Computed properties of HfPt2Cu (Pmmn)

The starting structure is a calculated one from the Alexandria database (agm003624484).

How was it computed?
We optimised the atoms and lattice with plane-wave r2SCAN in VASP, keeping the symmetry. For comparison we relaxed it with the machine-learned potential MACE-MPA-0.

Computing times, on virtual CPUs of a shared AMD EPYC server
Method | k-points | One run
r2SCAN (VASP) | 8×7×8 | not given
r2SCAN (GPAW) | 8×7×8 | 5.6 min on 8 CPUs
MACE-MPA-0 | n/a | under 1 s on 1 CPU
One run is the wall time to compute the 8-atom cell from scratch, at fixed geometry with those k-points, plus any analysis of its bands, orbitals and charges, which differs between methods.

The density of states is a broadened average over interpolated bands, and can be 20% or more from the value at the Fermi level itself.

Where are the atoms?
The crystal is orthorhombic (Pmmn). Its primitive cell in extended XYZ format, in Å:
8
Lattice="4.575 0 0 0 5.582 0 0 0 4.8408" pbc="T T T"
Cu 2.288 0 0.914
Cu 0 2.791 3.927
Hf 2.288 2.791 0.792
Hf 0 0 4.049
Pt 2.288 1.399 3.295
Pt 0 1.392 1.546
Pt 2.288 4.183 3.295
Pt 0 4.19 1.546

What does the calculation predict?
Property | Method and value
Formation energy (eV/atom) | r2SCAN gives −0.944, MACE-MPA-0 gives −0.882
Volume per atom (Å³) | r2SCAN gives 15.45, MACE-MPA-0 gives 15.75
Bulk modulus (GPa) | MACE-MPA-0 gives 194
Density of states at E_F (states/eV per atom) | r2SCAN gives 0.36

It has no band gap in r2SCAN.

What is known of its stability?
At 0 K, MACE-MPA-0 finds no imaginary vibration in a supercell of 64 atoms.